Trigonal LiGaSTe from first principles

The starting structure is that of Zn2SSe (R3m), with Se replaced by Te and Zn replaced by equal parts of Li and Ga in one ordered arrangement.

Method
PBEsol: plane-wave DFT (VASP), gave the structure
HSE06@PBE: hybrid DFT (GPAW), at the PBEsol geometry
PET-MAD-S 1.6+D3(BJ): machine-learned potential, relaxed for itself

Computing times, on virtual CPUs of a shared server
Method | k-points | One run
PBEsol (VASP) | 8×8×8 | not given
MS2 (VASP) | 8×8×8 | not given
HSE06@PBE (GPAW) | 5×5×5 | 4.2 min on 2 CPUs
PET-MAD-S 1.6+D3(BJ) | n/a | under 1 s on 1 CPU
One run is the wall time to compute the 4-atom cell from scratch, at fixed geometry with those k-points, plus any analysis of its bands, orbitals and charges, which differs between methods.

The HSE06@PBE k-mesh misses a band edge, which was reached by a step of 0.16 eV along the PBEsol bands. Spin-orbit coupling is left out of the properties listed below, though the crystal holds Te. The formation energy's elemental references include the S8 molecule.

Properties
Property | Method and value
Band gap (eV) | PBEsol gives 1.41, HSE06@PBE gives 2.24
Formation energy (eV/atom) | PBEsol gives −0.770, PET-MAD-S 1.6+D3(BJ) gives −0.971
Volume per atom (Å³) | PBEsol gives 24.60, PET-MAD-S 1.6+D3(BJ) gives 24.48
Bulk modulus (GPa) | PET-MAD-S 1.6+D3(BJ) gives 36
Harmonic-mean electron mass (m_e) | PBEsol gives 0.271

In PBEsol the valence edge is mainly Te p and S p; the conduction edge is mainly Ga s and Te p.

Stability
At 0 K, PET-MAD-S 1.6+D3(BJ) finds no imaginary vibration in a supercell of 16 atoms.

Structure
data_LiGaSTe
_symmetry_space_group_name_H-M 'R3m'
_symmetry_Int_Tables_number 160
_cell_length_a 4.094
_cell_length_b 4.094
_cell_length_c 20.339
_cell_angle_alpha 90
_cell_angle_beta 90
_cell_angle_gamma 120
loop_
_atom_site_label
_atom_site_fract_x
_atom_site_fract_y
_atom_site_fract_z
Li1 0 0 0.521
S1 0 0 0.8735
Ga1 0 0 0.9804
Te1 0 0 0.3751